Relaxed structures: Sc2Si2O7

Biaxial strain was applied to Sc2Si2O7 in the (001) plane. Positive strain is tensile. The atoms and the rest of the lattice relaxed, so that the only stress is the imposed one.

Sc2Si2O7 (C2/m), -2.4% biaxial strain in the (001) plane, relaxed in r2SCAN (our DFT code):
{"group": "C2/m", "cell": {"a": 6.357, "b": 8.295, "c": 4.785, "beta": 101.96}, "sites": [["O", "2c", 0, 0, 0.5], ["O", "4i", 0.1041, 0.5, 0.2798], ["O", "8j", 0.2389, 0.1603, 0.2181], ["Sc", "4g", 0, 0.308, 0], ["Si", "4i", 0.2296, 0, 0.4122]]}

Sc2Si2O7 (C2/m), -2.4% biaxial strain in the (001) plane, relaxed in PBEsol (our DFT code):
{"group": "C2/m", "cell": {"a": 6.324, "b": 8.285, "c": 4.795, "beta": 101.78}, "sites": [["O", "2c", 0, 0, 0.5], ["O", "4i", 0.1008, 0.5, 0.2792], ["O", "8j", 0.239, 0.1618, 0.2168], ["Sc", "4g", 0, 0.3078, 0], ["Si", "4i", 0.232, 0, 0.4114]]}

Sc2Si2O7 (C2/m), -2.4% biaxial strain in the (001) plane, relaxed in MS1 (VASP):
{"group": "C2/m", "cell": {"a": 6.384, "b": 8.379, "c": 4.806, "beta": 101.79}, "sites": [["O", "2c", 0, 0, 0.5], ["O", "4i", 0.1054, 0.5, 0.281], ["O", "8j", 0.2383, 0.1592, 0.2179], ["Sc", "4g", 0, 0.3086, 0], ["Si", "4i", 0.229, 0, 0.4118]]}

Sc2Si2O7 (C2/m), -1.2% biaxial strain in the (001) plane, relaxed in r2SCAN (our DFT code):
{"group": "C2/m", "cell": {"a": 6.435, "b": 8.397, "c": 4.737, "beta": 102.39}, "sites": [["O", "2c", 0, 0, 0.5], ["O", "4i", 0.1051, 0.5, 0.2796], ["O", "8j", 0.2375, 0.1589, 0.2157], ["Sc", "4g", 0, 0.3088, 0], ["Si", "4i", 0.2268, 0, 0.4102]]}

Sc2Si2O7 (C2/m), -1.2% biaxial strain in the (001) plane, relaxed in PBEsol (our DFT code):
{"group": "C2/m", "cell": {"a": 6.402, "b": 8.387, "c": 4.745, "beta": 102.23}, "sites": [["O", "2c", 0, 0, 0.5], ["O", "4i", 0.102, 0.5, 0.2788], ["O", "8j", 0.2378, 0.1603, 0.2144], ["Sc", "4g", 0, 0.3087, 0], ["Si", "4i", 0.2291, 0, 0.4095]]}

Sc2Si2O7 (C2/m), -1.2% biaxial strain in the (001) plane, relaxed in MS1 (VASP):
{"group": "C2/m", "cell": {"a": 6.463, "b": 8.482, "c": 4.756, "beta": 102.17}, "sites": [["O", "2c", 0, 0, 0.5], ["O", "4i", 0.1065, 0.5, 0.2805], ["O", "8j", 0.2371, 0.1578, 0.2157], ["Sc", "4g", 0, 0.3092, 0], ["Si", "4i", 0.2263, 0, 0.41]]}

Sc2Si2O7 (C2/m), +1.2% biaxial strain in the (001) plane, relaxed in r2SCAN (our DFT code):
{"group": "C2/m", "cell": {"a": 6.592, "b": 8.601, "c": 4.64, "beta": 103.2}, "sites": [["O", "2c", 0, 0, 0.5], ["O", "4i", 0.1071, 0.5, 0.2796], ["O", "8j", 0.2342, 0.1563, 0.2106], ["Sc", "4g", 0, 0.3106, 0], ["Si", "4i", 0.2212, 0, 0.4057]]}

Sc2Si2O7 (C2/m), +1.2% biaxial strain in the (001) plane, relaxed in PBEsol (our DFT code):
{"group": "C2/m", "cell": {"a": 6.557, "b": 8.59, "c": 4.646, "beta": 103.08}, "sites": [["O", "2c", 0, 0, 0.5], ["O", "4i", 0.1042, 0.5, 0.2786], ["O", "8j", 0.2348, 0.1575, 0.2092], ["Sc", "4g", 0, 0.3104, 0], ["Si", "4i", 0.2232, 0, 0.405]]}

Sc2Si2O7 (C2/m), +1.2% biaxial strain in the (001) plane, relaxed in MS1 (VASP):
{"group": "C2/m", "cell": {"a": 6.62, "b": 8.688, "c": 4.659, "beta": 103.0}, "sites": [["O", "2c", 0, 0, 0.5], ["O", "4i", 0.1085, 0.5, 0.281], ["O", "8j", 0.2336, 0.1553, 0.2103], ["Sc", "4g", 0, 0.3113, 0], ["Si", "4i", 0.2204, 0, 0.4051]]}

Sc2Si2O7 (C2/m), +2.4% biaxial strain in the (001) plane, relaxed in r2SCAN (our DFT code):
{"group": "C2/m", "cell": {"a": 6.67, "b": 8.703, "c": 4.592, "beta": 103.6}, "sites": [["O", "2c", 0, 0, 0.5], ["O", "4i", 0.108, 0.5, 0.2798], ["O", "8j", 0.2323, 0.1551, 0.208], ["Sc", "4g", 0, 0.3114, 0], ["Si", "4i", 0.2184, 0, 0.4032]]}

Sc2Si2O7 (C2/m), +2.4% biaxial strain in the (001) plane, relaxed in PBEsol (our DFT code):
{"group": "C2/m", "cell": {"a": 6.635, "b": 8.692, "c": 4.597, "beta": 103.49}, "sites": [["O", "2c", 0, 0, 0.5], ["O", "4i", 0.1052, 0.5, 0.2787], ["O", "8j", 0.233, 0.1563, 0.2065], ["Sc", "4g", 0, 0.3114, 0], ["Si", "4i", 0.2203, 0, 0.4025]]}

Sc2Si2O7 (C2/m), +2.4% biaxial strain in the (001) plane, relaxed in MS1 (VASP):
{"group": "C2/m", "cell": {"a": 6.698, "b": 8.791, "c": 4.61, "beta": 103.35}, "sites": [["O", "2c", 0, 0, 0.5], ["O", "4i", 0.1096, 0.5, 0.2811], ["O", "8j", 0.2319, 0.1542, 0.2079], ["Sc", "4g", 0, 0.3121, 0], ["Si", "4i", 0.2178, 0, 0.4028]]}

Sc2Si2O7 (C2/m), +2.4% biaxial strain in the (001) plane, other dimensions held, relaxed in r2SCAN (our DFT code):
{"group": "C2/m", "cell": {"a": 6.67, "b": 8.703, "c": 4.694, "beta": 103.09}, "sites": [["O", "2c", 0, 0, 0.5], ["O", "4i", 0.1093, 0.5, 0.2816], ["O", "8j", 0.2324, 0.1548, 0.2095], ["Sc", "4g", 0, 0.3118, 0], ["Si", "4i", 0.2194, 0, 0.4052]]}

Sc2Si2O7 (C2/m), +2.4% biaxial strain in the (001) plane, other dimensions held, relaxed in PBEsol (our DFT code):
{"group": "C2/m", "cell": {"a": 6.635, "b": 8.692, "c": 4.701, "beta": 102.96}, "sites": [["O", "2c", 0, 0, 0.5], ["O", "4i", 0.1065, 0.5, 0.2806], ["O", "8j", 0.2331, 0.156, 0.2078], ["Sc", "4g", 0, 0.3117, 0], ["Si", "4i", 0.2214, 0, 0.4043]]}

Sc2Si2O7 (C2/m), +2.4% biaxial strain in the (001) plane, other dimensions held, relaxed in MS1 (VASP):
{"group": "C2/m", "cell": {"a": 6.698, "b": 8.791, "c": 4.714, "beta": 102.89}, "sites": [["O", "2c", 0, 0, 0.5], ["O", "4i", 0.1108, 0.5, 0.2826], ["O", "8j", 0.2322, 0.1539, 0.2095], ["Sc", "4g", 0, 0.3122, 0], ["Si", "4i", 0.2189, 0, 0.4049]]}
